Tetragonal Ag2CuSbTe4 from first principles

The starting structure is a calculated one from the Alexandria database (agm004778639).

Method
Our DFT code relaxed the cell in r2SCAN, with our DFT code's soft PAW datasets, plane waves to 500 eV, Gaussian smearing of 0.1 eV. That geometry also served for the hybrid HSE06 (our DFT code). A copy was also relaxed with PBEsol (our DFT code) and the machine-learned potential SevenNet-l3i5.

Computing times, on virtual CPUs of a shared AMD EPYC server
Method | k-points | One run
r2SCAN (our DFT code) | 8×8×8 | 3.7 min on 1 CPU
r2SCAN (VASP) | 8×8×8 | not given
PBEsol (our DFT code) | 8×8×8 | 2.2 min on 1 CPU
HSE06 (our DFT code) | 8×8×8 | 91 s on 16 CPUs
HISS (our DFT code) | 8×8×8 | 1.8 min on 16 CPUs
SevenNet-l3i5 | n/a | under 1 s on 1 CPU
One run is the wall time to compute the 8-atom cell from scratch, at fixed geometry with those k-points, plus any analysis of its bands, orbitals and charges, which differs between methods.

HSE06 tends to make a metal's bands too wide and its moments too large, so a GGA is often nearer to measurement. The density of states is a broadened average over interpolated bands, and can be 20% or more from the value at the Fermi level itself.

Structure
data_Ag2CuSbTe4
_symmetry_space_group_name_H-M 'I-42m'
_symmetry_Int_Tables_number 121
_cell_length_a 6.23
_cell_length_b 6.23
_cell_length_c 12.91
_cell_angle_alpha 90
_cell_angle_beta 90
_cell_angle_gamma 90
loop_
_atom_site_label
_atom_site_fract_x
_atom_site_fract_y
_atom_site_fract_z
Cu1 0 0 0
Ag1 0 0.5 0.25
Sb1 0 0 0.5
Te1 0.2686 0.2686 0.378

Properties
Property | r2SCAN | HSE06 | PBEsol | SevenNet-l3i5
Formation energy (eV/atom) | −0.052 | n/a | 0.025 | −0.067
Volume per atom (Å³) | 31.32 | n/a | 30.28 | 32.40
Bulk modulus (GPa) | n/a | n/a | 51 | 36
Density of states at E_F (states/eV per atom) | 0.35 | 0.16 | 0.44 | n/a
Shear modulus (GPa) | n/a | n/a | 11 | 9
Debye temperature from elasticity (K) | n/a | n/a | 143 | 133
Highest phonon at Γ (cm⁻¹) | n/a | n/a | 179 | 166

It has no band gap in r2SCAN. It has none in HSE06 or HISS either.

Stability
At 0 K, PBEsol finds no imaginary vibration at the zone centre.